Relaxed structures: YTi2Ga4

The amount of Si in YTi2Ga4 was varied, by putting it in place of one Ga atom in cells of 28 and 7 atoms. In each cell the atoms and the lattice relaxed.

YTi2Ga4 (I4/mmm), relaxed in rSCAN (GPAW):
{"group": "I4/mmm", "cell": {"a": 6.705, "c": 5.459}, "sites": [["Ga", "8h", 0.1964, 0.1964, 0.5], ["Ti", "4d", 0, 0.5, 0.25], ["Y", "2a", 0, 0, 0]]}

Si substituting for Ga in YTi2Ga4 (I4/mmm), 6.25% Si, relaxed in r2SCAN (VASP):
{"group": "Imm2", "cell": {"a": 9.441, "b": 10.934, "c": 9.476}, "sites": [["Ga", "2a", 0, 0, 0.1984], ["Ga", "2a", 0, 0, 0.8048], ["Ga", "2b", 0, 0.5, 0.7997], ["Ga", "4c", 0.1937, 0.5, 0.9992], ["Ga", "4c", 0.1952, 0, 0.0007], ["Ga", "4d", 0, 0.2435, 0.3055], ["Ga", "4d", 0, 0.2472, 0.6971], ["Ga", "8e", 0.1953, 0.2513, 0.5003], ["Si", "2b", 0, 0.5, 0.1931], ["Ti", "8e", 0.2449, 0.3762, 0.2487], ["Ti", "8e", 0.2488, 0.3745, 0.7507], ["Y", "2a", 0, 0, 0.5024], ["Y", "2b", 0, 0.5, 0.495], ["Y", "4d", 0, 0.2529, 0.0013]]}

Si substituting for Ga in YTi2Ga4 (I4/mmm), 6.25% Si, relaxed in LDA (VASP):
{"group": "Imm2", "cell": {"a": 9.301, "b": 10.653, "c": 9.333}, "sites": [["Ga", "2a", 0, 0, 0.1983], ["Ga", "2a", 0, 0, 0.8039], ["Ga", "2b", 0, 0.5, 0.8001], ["Ga", "4c", 0.1946, 0.5, 0.999], ["Ga", "4c", 0.1958, 0, 0.0007], ["Ga", "4d", 0, 0.2454, 0.3048], ["Ga", "4d", 0, 0.2479, 0.6975], ["Ga", "8e", 0.1959, 0.2513, 0.5003], ["Si", "2b", 0, 0.5, 0.1946], ["Ti", "8e", 0.2455, 0.3763, 0.2488], ["Ti", "8e", 0.2491, 0.3745, 0.7507], ["Y", "2a", 0, 0, 0.5018], ["Y", "2b", 0, 0.5, 0.496], ["Y", "4d", 0, 0.2519, 0.0011]]}

Si substituting for Ga in YTi2Ga4 (I4/mmm), 25% Si, relaxed in r2SCAN (VASP):
7
Lattice="0 0 -5.461 -3.2899 -3.2899 2.7305 -3.338 3.338 -2.7305" pbc="T T T"
Y -0.005 0.005 -5.461
Si -2.02 2.02 -5.461
Ga -4.586 2.075 -5.461
Ti -3.318 0.028 -4.096
Ga -5.365 1.296 -2.731
Ga -1.319 1.319 -2.731
Ti -3.318 0.028 -1.365

Si substituting for Ga in YTi2Ga4 (I4/mmm), 25% Si, relaxed in LDA (VASP):
7
Lattice="0 0 -5.3332 -3.2445 -3.2445 2.6666 -3.2871 3.2871 -2.6666" pbc="T T T"
Y -0.004 0.004 -5.333
Ga -4.527 2.037 -5.333
Si -1.985 1.985 -5.333
Ti -3.27 0.025 -4
Ga -5.282 1.282 -2.667
Ga -1.3 1.3 -2.667
Ti -3.27 0.025 -1.333

Si substituting for Ga in YTi2Ga4 (I4/mmm), 25% Si, relaxed in rSCAN (GPAW):
7
Lattice="0 0 -5.4547 -3.289 -3.289 2.7273 -3.3388 3.3388 -2.7273" pbc="T T T"
Y -0.004 0.004 -5.455
Si -2.016 2.016 -5.455
Ga -4.594 2.072 -5.455
Ti -3.318 0.029 -4.091
Ga -5.361 1.305 -2.727
Ga -1.324 1.324 -2.727
Ti -3.318 0.029 -1.364
